Ti2MoAl3 (Cmmm)

Ti2MoAl3 was derived from Ti2NbAl3 (Cmmm) by replacing Nb by Mo.

Method
Structure relaxed by r2SCAN in a DFT program. Relaxed separately: the hybrid HSE06.

Computing times, on virtual CPUs of a shared Intel Xeon server
Method | k-points | One run
r2SCAN | 9×9×9 | 51 s on 1 CPU
r2SCAN+SOC | 9×9×9 | 61 s on 2 CPUs
HSE06 | 7×7×7 | 73 s on 2 CPUs
One run is the wall time to compute the 6-atom cell from scratch, at fixed geometry with those k-points, plus any analysis of its bands, orbitals and charges, which differs between methods.

The plasma energy is the unscreened one, from the bands' slopes on the Fermi surface, which was sampled on a fine grid of its own, and not on the k-mesh. It is not the plasmon's energy, which is shifted by transitions between bands. Among metals that have been measured, Drude fits to optical data mostly come within 10% of such values for simple and noble metals. They are up to about 40% lower for transition metals and their compounds, and lower still for strongly correlated ones. The mean over directions is a root mean square. The resistivity is only the part that phonons cause in a perfect, ordered crystal, by the Boltzmann equation with harmonic phonons and no thermal expansion. In tests, half of 74 compounds measured 1.1 to 2 times r2SCAN's value, or 1.2 to 2.1 times PBEsol's, in part from their defects. A quarter measured more, carbides often several times as much, and a few about a third less than was computed. The mean over directions is the inverse of the mean conductivity, and is near a polycrystal's value. HSE06 tends to make a metal's bands too wide and its moments too large, so a GGA is often nearer to measurement.

Structure
The crystal is orthorhombic (Cmmm). Its primitive cell in extended XYZ format, in Å:
6
Lattice="2.0305 -5.47 0 2.0305 5.47 0 0 0 4.2124" pbc="T T T"
Al 2.03 0 2.106
Al 2.03 -3.673 2.106
Al 2.03 3.673 2.106
Ti 2.03 -1.764 0
Ti 2.03 1.764 0
Mo 0 0 0

Stability
At 0 K, r2SCAN finds no imaginary vibration in a supercell of 288 atoms.

Properties
Property | Method and value
Formation energy (eV/atom) | r2SCAN gives −0.395, HSE06 gives −0.384
Volume per atom (Å³) | r2SCAN gives 15.60, HSE06 gives 15.53
Resistivity from phonons at 300 K (mean over directions), in μΩ cm | r2SCAN gives 22.0
Drude plasma energy (mean over directions), in eV | r2SCAN gives 4.61

It has no band gap in r2SCAN, and the states at the Fermi level are mainly Ti d and Mo d. It has none in HSE06 either.